Crystal record: HfZr3C3N (R3m)

The starting structure is that of Zr4C3N (R-3m), with 1/4 of the Zr replaced by Hf in one ordered arrangement.

PBEsol: plane-wave DFT (Quantum ESPRESSO), gave the structure
PET-OMat-S: machine-learned potential, relaxed for itself

Computing times, on virtual CPUs of a shared server
Method | k-points | One run
PBEsol (Quantum ESPRESSO) | 14×14×14 | 5 min on 16 CPUs
PET-OMat-S | n/a | under 1 s on 1 CPU
One run is the wall time to compute the 8-atom cell from scratch, at fixed geometry with those k-points, plus any analysis of its bands, orbitals and charges, which differs between methods.

The density of states is a broadened average over interpolated bands, and can be 20% or more from the value at the Fermi level itself. The formation energy's elemental references include diamond-cubic C. The k-mesh alone can make changes of about 3% in the density of states, so its trend here is hardly resolved.

The crystal is trigonal (R3m). Its primitive cell in POSCAR format:
HfZr3C3N
1.0
0.4944 -2.7933 -1.6378
0 0 -3.2756
10.3514 2.7926 1.6378
C N Zr Hf
3 1 3 1
Direct
0.7475 0.7475 0.2425
0.4997 0.4997 0.4992
0.2519 0.2519 0.7556
0.0009 0.0009 0.0027
0.1251 0.1251 0.3752
0.8747 0.8747 0.6242
0.6245 0.6245 0.8734
0.3757 0.3757 0.1272

Property | Method and value
Formation energy (eV/atom) | PBEsol gives −1.240, PET-OMat-S gives −1.198
Volume per atom (Å³) | PBEsol gives 12.40, PET-OMat-S gives 12.73
Bulk modulus (GPa) | PET-OMat-S gives 224
Density of states at E_F (states/eV per atom) | PBEsol gives 0.16

It has no band gap in PBEsol, and the states at the Fermi level are mainly Zr d and C p.

At 0 K, PET-OMat-S finds no imaginary vibration in a supercell of 32 atoms.